Mo3TeS8 (R-3m)

Mo3TeS8 was built from TeS2 (R-3m) by replacing 75% of the Te by Mo in an ordered pattern.

Method
The geometry is from r2SCAN+rVV10 (our DFT code, 500 eV cutoff) under symmetry constraints. Single-point runs followed with the hybrid HSE06 (our DFT code).

Computing times, on virtual CPUs of a shared AMD EPYC server
Method | k-points | One run
r2SCAN+rVV10 (our DFT code) | 5×5×5 | 43 s on 2 CPUs
HISS (our DFT code) | 3×3×3 | 76 s on 2 CPUs
HSE06 (our DFT code) | 5×5×5 | 70 s on 8 CPUs
PBEsol+DMFT (w2dynamics) | 6×6×6 | not given
One run is the wall time to compute the 12-atom cell from scratch, at fixed geometry with those k-points, plus any analysis of its bands, orbitals and charges, which differs between methods. DMFT's k-points and times are for primitive cells, which can have fewer atoms, and one run covers its bands and all the iterations of its loop.

A machine-learned potential finds that this structure, once disturbed, distorts and gains at least 109 meV per atom. r2SCAN+rVV10 tends to overstate a metal's moments. The formation energy's elemental references include the S8 molecule. HSE06 tends to make a metal's bands too wide and its moments too large, so a GGA is often nearer to measurement. The density of states is a broadened average over interpolated bands, and can be 20% or more from the value at the Fermi level itself. Bulk Mo3TeS8 was computed with parallel spins. At its relaxed geometry under rVV10, the lower of two antiparallel starts ends within 15 meV per magnetic atom, so the true order is left open. That test may not hold for r2SCAN+rVV10, which finds much larger moments.

Structure
The crystal is trigonal (R-3m). Its primitive cell in POSCAR format:
Mo3TeS8
1.0
0 4.039 -5.8876
3.4979 -2.0195 -5.8876
-3.4979 -2.0195 -5.8876
S Mo Te
8 3 1
Direct
0.753 0.753 0.7386
0.753 0.2386 0.253
0.2386 0.753 0.253
0.2463 0.2463 0.7463
0.7537 0.7537 0.2537
0.7614 0.247 0.747
0.247 0.7614 0.747
0.247 0.247 0.2614
0 0 0
0 0.5 0.5
0.5 0 0.5
0.5 0.5 0

Properties
Method | Formation energy (eV/atom) | Spin moment per atom (μB) | Volume per atom (Å³) | Density of states within 0.4 eV of E_F (states/eV per atom)
r2SCAN+rVV10 | −0.468 | 0.33 | 20.79 | 0.46
HSE06 | n/a | 0.33 | n/a | 0.18

It has no band gap in r2SCAN+rVV10, and the states at the Fermi level are mainly Mo d and S p. It has none in HSE06 either. Local-orbital vdW-DF-cx in the program SIESTA disagrees on the density of states within 0.4 eV of E_F, giving 0.73 states/eV per atom. Rev-vdW-DF2 in the program VASP disagrees on the density of states within 0.4 eV of E_F, giving 0.68 states/eV per atom. Dynamical mean-field theory (PBEsol+DMFT in w2dynamics; U = 3.2 eV and J = 0.53 eV on Mo d; a static U of 3 eV on S p and 2 eV on Te p) describes the paramagnet at 600 K. Such results depend on U and J, and some true Mott insulators stay metals. The paramagnet is a metal whose quasiparticles are damped, so its mass enhancement is rough. It has a mass enhancement of 2.1 and unscreened d moments of up to 1.0 μB.

Stability
At 0 K, r2SCAN+rVV10 finds it unstable, with imaginary vibration at the zone centre (down to 279i cm⁻¹).